Relaxed structures: Sc2ZrAl5

One point defect at a time was put into Sc2ZrAl5: Zr-on-Sc antisite; Zr vacancy; Zr interstitial. The perfect cell has 32 atoms. Its lattice was held, and the atoms relaxed.

A neutral Zr-on-Sc antisite in Sc2ZrAl5 (I4/mmm), 32-atom cell, relaxed in r2SCAN:
32
Lattice="0 -8.209 0 8.209 0 0 -2.0522 -2.0522 8.5941" pbc="T T T"
Zr 4.104 -8.208 0.003
Al 2.051 -6.158 0.003
Zr 0.001 -4.105 0.003
Zr 4.103 -4.106 0.023
Al 6.158 -2.051 0
Al 2.052 -8.21 2.107
Al 6.158 -8.209 2.105
Al -0.001 -6.157 2.107
Al 4.105 -6.162 2.122
Al 2.047 -4.104 2.122
Al 6.162 -4.105 2.12
Al 0 -2.051 2.105
Al 4.104 -2.047 2.12
Sc 0.001 -8.208 4.1
Sc 4.104 -8.209 4.084
Sc 0 -4.105 4.084
Zr 4.103 -4.106 4.124
Sc 2.048 -6.161 4.491
Sc 6.161 -6.162 4.486
Sc 2.047 -2.048 4.486
Sc 6.162 -2.047 4.492
Al 2.058 -8.208 6.491
Al 6.151 -8.209 6.487
Al 0.001 -6.151 6.491
Al 4.103 -6.141 6.476
Al 2.068 -4.106 6.476
Al 6.141 -4.105 6.472
Al 0 -2.058 6.487
Al 4.104 -2.068 6.472
Al 4.106 -8.211 8.591
Al -0.002 -4.103 8.591
Zr -2.051 -2.051 8.591

A neutral Zr-on-Sc antisite in Sc2ZrAl5 (I4/mmm), 32-atom cell, relaxed in PBEsol (doubtful: it relaxed to a cell whose proportions differ from the given one's by over 8%):
32
Lattice="0 -8.1647 0 8.1647 0 0 -2.0412 -2.0412 8.5547" pbc="T T T"
Zr 4.082 -8.164 0.004
Al 2.04 -6.125 0.001
Zr 0.001 -4.083 0.004
Zr 4.081 -4.083 0.022
Al 6.125 -2.039 0.001
Al 2.039 -8.166 2.105
Al 6.126 -8.165 2.103
Al -0.001 -6.125 2.105
Al 4.083 -6.13 2.116
Al 2.035 -4.082 2.116
Al 6.131 -4.083 2.114
Al 0 -2.039 2.103
Al 4.082 -2.034 2.114
Sc 0 -8.164 4.088
Sc 4.082 -8.165 4.072
Sc 0 -4.083 4.072
Zr 4.082 -4.083 4.099
Sc 2.04 -6.125 4.466
Sc 6.125 -6.126 4.462
Sc 2.039 -2.039 4.462
Sc 6.126 -2.039 4.468
Al 6.117 -8.164 6.45
Al 4.08 -6.11 6.443
Al 2.055 -4.084 6.443
Al 6.111 -4.083 6.439
Al 4.082 -2.054 6.439
Al 0 -2.047 6.45
Al 2.048 -8.164 6.453
Al 0.001 -6.117 6.453
Al 4.084 -8.166 8.552
Al -0.002 -4.08 8.552
Zr -2.04 -2.04 8.552

A neutral Zr vacancy in Sc2ZrAl5 (I4/mmm), 32-atom cell, relaxed in r2SCAN:
{"group": "C2/m", "cell": {"a": 11.609, "b": 11.609, "c": 9.071, "beta": 108.66}, "sites": [["Al", "4g", 0, 0.2425, 0], ["Al", "4i", 0.2428, 0, 0.0011], ["Al", "8j", 0.0621, 0.1228, 0.7603], ["Al", "8j", 0.0649, 0.3748, 0.7574], ["Al", "8j", 0.1829, 0.1222, 0.241], ["Al", "8j", 0.1854, 0.3744, 0.2413], ["Sc", "4i", 0.1184, 0.5, 0.4699], ["Sc", "4i", 0.1188, 0, 0.4805], ["Sc", "8j", 0.1304, 0.2488, 0.5214], ["Zr", "2b", 0, 0.5, 0], ["Zr", "4e", 0.25, 0.25, 0]]}

A neutral Zr vacancy in Sc2ZrAl5 (I4/mmm), 32-atom cell, relaxed in PBEsol (doubtful: it relaxed to a cell whose proportions differ from the given one's by over 8%):
{"group": "C2/m", "cell": {"a": 11.547, "b": 11.547, "c": 9.029, "beta": 108.65}, "sites": [["Al", "4g", 0, 0.2427, 0], ["Al", "4i", 0.2429, 0, 0.001], ["Al", "8j", 0.062, 0.123, 0.759], ["Al", "8j", 0.0647, 0.3748, 0.7565], ["Al", "8j", 0.1834, 0.1224, 0.2423], ["Al", "8j", 0.1855, 0.3744, 0.2421], ["Sc", "4i", 0.1188, 0.5, 0.4713], ["Sc", "4i", 0.1191, 0, 0.482], ["Sc", "8j", 0.1301, 0.2487, 0.5199], ["Zr", "2b", 0, 0.5, 0], ["Zr", "4e", 0.25, 0.25, 0]]}

A neutral Zr interstitial in Sc2ZrAl5 (I4/mmm), 32-atom cell, relaxed in r2SCAN:
33
Lattice="0 -8.209 0 8.209 0 0 -2.0522 -2.0522 8.5941" pbc="T T T"
Zr 0.121 -8.088 0.111
Zr 4.107 -8.088 0.128
Zr 0.121 -4.102 0.128
Zr 4.112 -4.097 0.145
Al 6.225 -1.984 0.079
Sc 2.139 -6.07 1.924
Al 2.095 -8.708 2.207
Al 6.231 -8.292 2.224
Al -0.499 -6.114 2.207
Al 4.776 -6.095 2.208
Al 6.23 -3.901 2.224
Al 2.114 -3.433 2.208
Al -0.083 -1.978 2.224
Al 4.308 -1.979 2.224
Sc 4.088 -8.078 4.13
Sc 0.131 -4.121 4.13
Sc 0.126 -8.083 4.204
Zr 4.093 -4.116 4.162
Sc 6.2 -2.009 4.541
Sc 6.203 -6.087 4.64
Sc 2.122 -2.006 4.64
Sc 2.103 -6.106 4.796
Al 6.02 -8.17 6.505
Al 0.039 -2.189 6.505
Al 2.335 -8.185 6.562
Al 4.181 -6.049 6.634
Al 0.024 -5.874 6.562
Al 2.16 -4.028 6.634
Al 6.158 -4.03 6.592
Al 4.179 -2.051 6.592
Al 0.062 -8.147 7.839
Al 4.182 -8.157 8.548
Al 0.052 -4.027 8.548

A neutral Zr interstitial in Sc2ZrAl5 (I4/mmm), 32-atom cell, relaxed in PBEsol (doubtful: it relaxed to a cell whose proportions differ from the given one's by over 8%):
33
Lattice="0 -8.1647 0 8.1647 0 0 -2.0412 -2.0412 8.5547" pbc="T T T"
Zr 0.117 -8.048 0.11
Zr 4.088 -8.048 0.128
Zr 0.117 -4.077 0.128
Zr 4.092 -4.073 0.144
Al 6.192 -1.973 0.071
Sc 2.127 -6.037 1.969
Al 2.085 -8.652 2.193
Al 6.196 -8.248 2.222
Al -0.488 -6.08 2.193
Al 4.74 -6.065 2.192
Al 6.197 -3.881 2.22
Al 2.1 -3.425 2.192
Al -0.084 -1.968 2.222
Al 4.283 -1.968 2.22
Sc 4.066 -8.033 4.118
Sc 0.132 -4.099 4.118
Zr 4.071 -4.094 4.142
Sc 0.127 -8.038 4.184
Sc 6.164 -2.001 4.513
Sc 6.166 -6.048 4.605
Sc 2.116 -1.999 4.605
Sc 2.099 -6.065 4.778
Al 2.281 -8.144 6.521
Al 6.027 -8.124 6.461
Al 0.021 -5.884 6.521
Al 6.132 -4.008 6.549
Al 0.041 -2.138 6.461
Al 4.157 -2.033 6.549
Al 4.161 -6.021 6.595
Al 2.144 -4.003 6.595
Al 0.058 -8.106 7.891
Al 4.159 -8.113 8.492
Al 0.052 -4.005 8.492
